Relaxed structures: InGa3PAs3

In InGa3PAs3, a fraction x of the As atoms was replaced by Sb. Every composition used one cell of 8 atoms with 3 of these sites, and the atoms and the lattice relaxed.

InGa3PAs3 (Pmm2), relaxed in HSE06 (our DFT code):
{"group": "Pmm2", "cell": {"a": 4.055, "b": 8.101, "c": 5.742}, "sites": [["As", "1a", 0, 0, 0.7418], ["As", "2h", 0.5, 0.2417, 0.2401], ["Ga", "1c", 0.5, 0, 0.4946], ["Ga", "2g", 0, 0.2491, 0.996], ["In", "1d", 0.5, 0.5, 0.5131], ["P", "1b", 0, 0.5, 0.7781]]}

InGa3PAs3 (Pmm2), relaxed in LDA (VASP):
{"group": "Pmm2", "cell": {"a": 4.006, "b": 8.005, "c": 5.667}, "sites": [["As", "1a", 0, 0, 0.7417], ["As", "2h", 0.5, 0.2413, 0.2397], ["Ga", "1c", 0.5, 0, 0.4949], ["Ga", "2g", 0, 0.249, 0.9958], ["In", "1d", 0.5, 0.5, 0.513], ["P", "1b", 0, 0.5, 0.7792]]}

InGa3PAs3 (Pmm2), relaxed in vdW-DF3-opt1 (Quantum ESPRESSO):
{"group": "Pmm2", "cell": {"a": 4.054, "b": 8.098, "c": 5.735}, "sites": [["As", "1a", 0, 0, 0.7416], ["As", "2h", 0.5, 0.2416, 0.2399], ["Ga", "1c", 0.5, 0, 0.4947], ["Ga", "2g", 0, 0.2493, 0.9959], ["In", "1d", 0.5, 0.5, 0.5134], ["P", "1b", 0, 0.5, 0.7789]]}

InGa3PAs3 (Pmm2), relaxed in r2SCAN+D3(BJ) (VASP):
{"group": "Pmm2", "cell": {"a": 4.024, "b": 8.051, "c": 5.707}, "sites": [["As", "1a", 0, 0, 0.7408], ["As", "2h", 0.5, 0.2413, 0.2399], ["Ga", "1c", 0.5, 0, 0.4938], ["Ga", "2g", 0, 0.2479, 0.9956], ["In", "1d", 0.5, 0.5, 0.5137], ["P", "1b", 0, 0.5, 0.7806]]}

InGa3PAs3 (Pmm2), relaxed in HISS (our DFT code):
{"group": "Pmm2", "cell": {"a": 4.024, "b": 8.038, "c": 5.708}, "sites": [["As", "1a", 0, 0, 0.7418], ["As", "2h", 0.5, 0.2415, 0.2402], ["Ga", "1c", 0.5, 0, 0.4948], ["Ga", "2g", 0, 0.249, 0.9961], ["In", "1d", 0.5, 0.5, 0.5128], ["P", "1b", 0, 0.5, 0.7781]]}

InGa3PSbAs2 (Pmm2), relaxed in HSE06 (our DFT code):
{"group": "Pmm2", "cell": {"a": 4.137, "b": 8.258, "c": 5.856}, "sites": [["As", "2h", 0.5, 0.2498, 0.2405], ["Ga", "1c", 0.5, 0, 0.4684], ["Ga", "2g", 0, 0.2614, 0.0044], ["In", "1d", 0.5, 0.5, 0.5223], ["P", "1b", 0, 0.5, 0.7787], ["Sb", "1a", 0, 0, 0.7408]]}

InGa3PSbAs2 (Pmm2), relaxed in r2SCAN (our DFT code):
{"group": "Pmm2", "cell": {"a": 4.131, "b": 8.246, "c": 5.849}, "sites": [["As", "2h", 0.5, 0.2493, 0.2401], ["Ga", "1c", 0.5, 0, 0.4679], ["Ga", "2g", 0, 0.2612, 0.0045], ["In", "1d", 0.5, 0.5, 0.5224], ["P", "1b", 0, 0.5, 0.7802], ["Sb", "1a", 0, 0, 0.7402]]}

InGa3PSbAs2 (Pmm2), relaxed in LDA (VASP):
{"group": "Pmm2", "cell": {"a": 4.087, "b": 8.158, "c": 5.779}, "sites": [["As", "2h", 0.5, 0.2497, 0.2401], ["Ga", "1c", 0.5, 0, 0.4678], ["Ga", "2g", 0, 0.2614, 0.0045], ["In", "1d", 0.5, 0.5, 0.5226], ["P", "1b", 0, 0.5, 0.7796], ["Sb", "1a", 0, 0, 0.7407]]}

InGa3PSbAs2 (Pmm2), relaxed in vdW-DF3-opt1 (Quantum ESPRESSO):
{"group": "Pmm2", "cell": {"a": 4.131, "b": 8.256, "c": 5.852}, "sites": [["As", "2h", 0.5, 0.2497, 0.2405], ["Ga", "1c", 0.5, 0, 0.468], ["Ga", "2g", 0, 0.2613, 0.0039], ["In", "1d", 0.5, 0.5, 0.5227], ["P", "1b", 0, 0.5, 0.7796], ["Sb", "1a", 0, 0, 0.7409]]}

InGa3PSbAs2 (Pmm2), relaxed in r2SCAN+D3(BJ) (VASP):
{"group": "Pmm2", "cell": {"a": 4.112, "b": 8.205, "c": 5.821}, "sites": [["As", "2h", 0.5, 0.2496, 0.24], ["Ga", "1c", 0.5, 0, 0.4677], ["Ga", "2g", 0, 0.2615, 0.0048], ["In", "1d", 0.5, 0.5, 0.5225], ["P", "1b", 0, 0.5, 0.7799], ["Sb", "1a", 0, 0, 0.7404]]}

InGa3PSbAs2 (Pmm2), relaxed in HISS (our DFT code):
{"group": "Pmm2", "cell": {"a": 4.105, "b": 8.194, "c": 5.823}, "sites": [["As", "2h", 0.5, 0.2497, 0.2406], ["Ga", "1c", 0.5, 0, 0.4685], ["Ga", "2g", 0, 0.2614, 0.0045], ["In", "1d", 0.5, 0.5, 0.5221], ["P", "1b", 0, 0.5, 0.7786], ["Sb", "1a", 0, 0, 0.7407]]}

InGa3PSb2As (Pmm2), relaxed in PBEsol (our DFT code):
{"group": "Pmm2", "cell": {"a": 4.21, "b": 8.366, "c": 5.95}, "sites": [["As", "1a", 0, 0, 0.7422], ["Ga", "1c", 0.5, 0, 0.5129], ["Ga", "2g", 0, 0.2507, 0.9793], ["In", "1d", 0.5, 0.5, 0.5317], ["P", "1b", 0, 0.5, 0.7753], ["Sb", "2h", 0.5, 0.243, 0.2397]]}

InGa3PSb2As (Pmm2), relaxed in r2SCAN (our DFT code):
{"group": "Pmm2", "cell": {"a": 4.22, "b": 8.399, "c": 5.971}, "sites": [["As", "1a", 0, 0, 0.742], ["Ga", "1c", 0.5, 0, 0.5118], ["Ga", "2g", 0, 0.2504, 0.9797], ["In", "1d", 0.5, 0.5, 0.5312], ["P", "1b", 0, 0.5, 0.776], ["Sb", "2h", 0.5, 0.2429, 0.2399]]}

InGa3PSb2As (Pmm2), relaxed in LDA (VASP):
{"group": "Pmm2", "cell": {"a": 4.175, "b": 8.296, "c": 5.9}, "sites": [["As", "1a", 0, 0, 0.7423], ["Ga", "1c", 0.5, 0, 0.5132], ["Ga", "2g", 0, 0.2506, 0.9792], ["In", "1d", 0.5, 0.5, 0.5314], ["P", "1b", 0, 0.5, 0.7754], ["Sb", "2h", 0.5, 0.2429, 0.2397]]}

InGa3PSb2As (Pmm2), relaxed in vdW-DF3-opt1 (Quantum ESPRESSO):
{"group": "Pmm2", "cell": {"a": 4.221, "b": 8.391, "c": 5.967}, "sites": [["As", "1a", 0, 0, 0.742], ["Ga", "1c", 0.5, 0, 0.512], ["Ga", "2g", 0, 0.2506, 0.9798], ["In", "1d", 0.5, 0.5, 0.5314], ["P", "1b", 0, 0.5, 0.7754], ["Sb", "2h", 0.5, 0.2432, 0.2398]]}

InGa3PSb2As (Pmm2), relaxed in r2SCAN+D3(BJ) (VASP):
{"group": "Pmm2", "cell": {"a": 4.199, "b": 8.353, "c": 5.939}, "sites": [["As", "1a", 0, 0, 0.7422], ["Ga", "1c", 0.5, 0, 0.5129], ["Ga", "2g", 0, 0.2505, 0.9794], ["In", "1d", 0.5, 0.5, 0.531], ["P", "1b", 0, 0.5, 0.7757], ["Sb", "2h", 0.5, 0.2427, 0.2397]]}

InGa3PSb3 (Pmm2), relaxed in HSE06 (our DFT code):
{"group": "Pmm2", "cell": {"a": 4.303, "b": 8.564, "c": 6.08}, "sites": [["Ga", "1c", 0.5, 0, 0.487], ["Ga", "2g", 0, 0.2636, 0.9882], ["In", "1d", 0.5, 0.5, 0.5384], ["P", "1b", 0, 0.5, 0.7749], ["Sb", "1a", 0, 0, 0.7419], ["Sb", "2h", 0.5, 0.2509, 0.2407]]}

InGa3PSb3 (Pmm2), relaxed in PBEsol (our DFT code):
{"group": "Pmm2", "cell": {"a": 4.285, "b": 8.533, "c": 6.047}, "sites": [["Ga", "1c", 0.5, 0, 0.4868], ["Ga", "2g", 0, 0.2637, 0.9877], ["In", "1d", 0.5, 0.5, 0.5392], ["P", "1b", 0, 0.5, 0.7756], ["Sb", "1a", 0, 0, 0.742], ["Sb", "2h", 0.5, 0.251, 0.2405]]}

InGa3PSb3 (Pmm2), relaxed in r2SCAN (our DFT code):
{"group": "Pmm2", "cell": {"a": 4.301, "b": 8.559, "c": 6.077}, "sites": [["Ga", "1c", 0.5, 0, 0.4867], ["Ga", "2g", 0, 0.2635, 0.9881], ["In", "1d", 0.5, 0.5, 0.5389], ["P", "1b", 0, 0.5, 0.7763], ["Sb", "1a", 0, 0, 0.7413], ["Sb", "2h", 0.5, 0.2507, 0.2403]]}

InGa3PSb3 (Pmm2), relaxed in LDA (VASP):
{"group": "Pmm2", "cell": {"a": 4.249, "b": 8.46, "c": 5.996}, "sites": [["Ga", "1c", 0.5, 0, 0.4869], ["Ga", "2g", 0, 0.2636, 0.9877], ["In", "1d", 0.5, 0.5, 0.5391], ["P", "1b", 0, 0.5, 0.7757], ["Sb", "1a", 0, 0, 0.742], ["Sb", "2h", 0.5, 0.251, 0.2404]]}

InGa3PSb3 (Pmm2), relaxed in vdW-DF3-opt1 (Quantum ESPRESSO):
{"group": "Pmm2", "cell": {"a": 4.292, "b": 8.555, "c": 6.067}, "sites": [["Ga", "1c", 0.5, 0, 0.4863], ["Ga", "2g", 0, 0.2633, 0.9877], ["In", "1d", 0.5, 0.5, 0.5389], ["P", "1b", 0, 0.5, 0.776], ["Sb", "1a", 0, 0, 0.7419], ["Sb", "2h", 0.5, 0.251, 0.2407]]}

InGa3PSb3 (Pmm2), relaxed in r2SCAN+D3(BJ) (VASP):
{"group": "Pmm2", "cell": {"a": 4.283, "b": 8.515, "c": 6.045}, "sites": [["Ga", "1c", 0.5, 0, 0.4879], ["Ga", "2g", 0, 0.2638, 0.9881], ["In", "1d", 0.5, 0.5, 0.5385], ["P", "1b", 0, 0.5, 0.7754], ["Sb", "1a", 0, 0, 0.7419], ["Sb", "2h", 0.5, 0.2505, 0.2401]]}

InGa3PSb3 (Pmm2), relaxed in HISS (our DFT code):
{"group": "Pmm2", "cell": {"a": 4.271, "b": 8.497, "c": 6.048}, "sites": [["Ga", "1c", 0.5, 0, 0.487], ["Ga", "2g", 0, 0.2635, 0.9882], ["In", "1d", 0.5, 0.5, 0.5384], ["P", "1b", 0, 0.5, 0.7749], ["Sb", "1a", 0, 0, 0.7417], ["Sb", "2h", 0.5, 0.251, 0.2407]]}
